Relaxed structures: La2Ir

In La2Ir, every Ir atom was replaced by Cu, Rh or Au. Each began in the structure of La2Ir, and the atoms and the lattice relaxed within its symmetry.

La2Ir (Pnnm), relaxed in r2SCAN (our DFT code):
{"group": "Pnnm", "cell": {"a": 6.815, "b": 6.867, "c": 4.319}, "sites": [["Ir", "2a", 0, 0, 0], ["La", "4g", 0.2091, 0.8235, 0.5]]}

La2Ir (Pnnm), relaxed in PBEsol (our DFT code):
{"group": "Pnnm", "cell": {"a": 6.665, "b": 6.774, "c": 4.267}, "sites": [["Ir", "2a", 0, 0, 0], ["La", "4g", 0.2228, 0.8308, 0.5]]}

La2Ir (Pnnm), relaxed in BEEF-vdW (VASP):
{"group": "Pnnm", "cell": {"a": 6.791, "b": 6.942, "c": 4.331}, "sites": [["Ir", "2a", 0, 0, 0], ["La", "4g", 0.2243, 0.8268, 0.5]]}

La2Ir (Pnnm), relaxed in r2SCAN+SOC (our DFT code):
{"group": "Pnnm", "cell": {"a": 6.806, "b": 6.853, "c": 4.328}, "sites": [["Ir", "2a", 0, 0, 0], ["La", "4g", 0.2101, 0.824, 0.5]]}

La2Ir (Pnnm), relaxed in BLYP (SIESTA):
{"group": "Pnnm", "cell": {"a": 6.839, "b": 6.981, "c": 4.414}, "sites": [["Ir", "2a", 0, 0, 0], ["La", "4g", 0.213, 0.8204, 0.5]]}

La2Cu (Pnnm), unstable to distortion according to a learned potential, relaxed in PBEsol (our DFT code):
{"group": "Pnnm", "cell": {"a": 6.529, "b": 7.42, "c": 3.651}, "sites": [["Cu", "2a", 0, 0, 0], ["La", "4g", 0.1341, 0.7138, 0.5]]}

La2Cu (Pnnm), unstable to distortion according to a learned potential, relaxed in BEEF-vdW (VASP):
{"group": "Pnnm", "cell": {"a": 6.842, "b": 7.489, "c": 3.801}, "sites": [["Cu", "2a", 0, 0, 0], ["La", "4g", 0.1394, 0.7144, 0.5]]}

La2Cu (Pnnm), unstable to distortion according to a learned potential, relaxed in r2SCAN+SOC (our DFT code):
{"group": "Pnnm", "cell": {"a": 6.696, "b": 7.396, "c": 3.871}, "sites": [["Cu", "2a", 0, 0, 0], ["La", "4g", 0.1398, 0.7204, 0.5]]}

La2Cu (Pnnm), unstable to distortion according to a learned potential, relaxed in HSE06 (our DFT code) (doubtful: it relaxed to a cell whose proportions differ from the given one's by over 8%):
{"group": "Pnnm", "cell": {"a": 7.103, "b": 7.177, "c": 3.934}, "sites": [["Cu", "2a", 0, 0, 0], ["La", "4g", 0.1691, 0.7121, 0.5]]}

La2Cu (Pnnm), unstable to distortion according to a learned potential, relaxed in BLYP (SIESTA):
{"group": "Pnnm", "cell": {"a": 6.979, "b": 7.374, "c": 3.992}, "sites": [["Cu", "2a", 0, 0, 0], ["La", "4g", 0.148, 0.7245, 0.5]]}

La2Rh (Pnnm), relaxed in PBEsol (our DFT code):
{"group": "Pnnm", "cell": {"a": 6.656, "b": 6.73, "c": 4.191}, "sites": [["La", "4g", 0.2329, 0.8344, 0.5], ["Rh", "2a", 0, 0, 0]]}

La2Rh (Pnnm), relaxed in BEEF-vdW (VASP):
{"group": "Pnnm", "cell": {"a": 6.801, "b": 6.901, "c": 4.265}, "sites": [["La", "4g", 0.2385, 0.8366, 0.5], ["Rh", "2a", 0, 0, 0]]}

La2Rh (Pnnm), relaxed in r2SCAN+SOC (our DFT code):
{"group": "Pnnm", "cell": {"a": 6.795, "b": 6.807, "c": 4.272}, "sites": [["La", "4g", 0.223, 0.832, 0.5], ["Rh", "2a", 0, 0, 0]]}

La2Rh (Pnnm), relaxed in HSE06 (our DFT code):
{"group": "Pnnm", "cell": {"a": 6.8, "b": 6.879, "c": 4.247}, "sites": [["La", "4g", 0.2227, 0.8347, 0.5], ["Rh", "2a", 0, 0, 0]]}

La2Rh (Pnnm), relaxed in BLYP (SIESTA):
{"group": "Pnnm", "cell": {"a": 6.864, "b": 7.039, "c": 4.361}, "sites": [["La", "4g", 0.2275, 0.8298, 0.5], ["Rh", "2a", 0, 0, 0]]}

La2Au (Immm), unstable to distortion according to a learned potential, relaxed in PBEsol (our DFT code):
{"group": "Immm", "cell": {"a": 4.65, "b": 5.588, "c": 7.158}, "sites": [["Au", "2a", 0, 0, 0], ["La", "4j", 0, 0.5, 0.2252]]}

La2Au (Immm), unstable to distortion according to a learned potential, relaxed in BEEF-vdW (VASP):
{"group": "Immm", "cell": {"a": 4.768, "b": 5.716, "c": 7.388}, "sites": [["Au", "2a", 0, 0, 0], ["La", "4j", 0, 0.5, 0.2275]]}

La2Au (Immm), unstable to distortion according to a learned potential, relaxed in r2SCAN+SOC (our DFT code):
{"group": "Immm", "cell": {"a": 4.793, "b": 5.613, "c": 7.227}, "sites": [["Au", "2a", 0, 0, 0], ["La", "4j", 0, 0.5, 0.2309]]}

La2Au (Immm), unstable to distortion according to a learned potential, relaxed in BLYP (SIESTA):
{"group": "Immm", "cell": {"a": 5.042, "b": 5.681, "c": 7.456}, "sites": [["Au", "2a", 0, 0, 0], ["La", "4j", 0, 0.5, 0.2411]]}

La2Au (Pnnm), held on the lattice of La2Ir, relaxed in r2SCAN (our DFT code):
{"group": "Pnnm", "cell": {"a": 6.811, "b": 6.869, "c": 4.317}, "sites": [["Au", "2a", 0, 0, 0], ["La", "4g", 0.2223, 0.3696, 0]]}

La2Au (Pnnm), held on the lattice of La2Ir, relaxed in PBEsol (our DFT code):
{"group": "Pnnm", "cell": {"a": 6.665, "b": 6.775, "c": 4.266}, "sites": [["Au", "2a", 0, 0, 0], ["La", "4g", 0.2199, 0.3726, 0]]}

La2Au (Pnnm), held on the lattice of La2Ir, relaxed in BEEF-vdW (VASP):
{"group": "Pnnm", "cell": {"a": 6.78, "b": 6.926, "c": 4.314}, "sites": [["Au", "2a", 0, 0, 0], ["La", "4g", 0.2149, 0.3729, 0]]}

La2Au (Pnnm), held on the lattice of La2Ir, relaxed in r2SCAN+SOC (our DFT code):
{"group": "Pnnm", "cell": {"a": 6.807, "b": 6.85, "c": 4.329}, "sites": [["Au", "2a", 0, 0, 0], ["La", "4g", 0.2258, 0.3679, 0]]}

La2Au (Pnnm), held on the lattice of La2Ir, relaxed in HSE06 (our DFT code):
{"group": "Pnnm", "cell": {"a": 6.872, "b": 6.873, "c": 4.307}, "sites": [["Au", "2a", 0, 0, 0], ["La", "4g", 0.1372, 0.7229, 0.5]]}

La2Au (Pnnm), held on the lattice of La2Ir, relaxed in BLYP (SIESTA):
{"group": "Pnnm", "cell": {"a": 6.849, "b": 6.972, "c": 4.415}, "sites": [["Au", "2a", 0, 0, 0], ["La", "4g", 0.2281, 0.3653, 0]]}
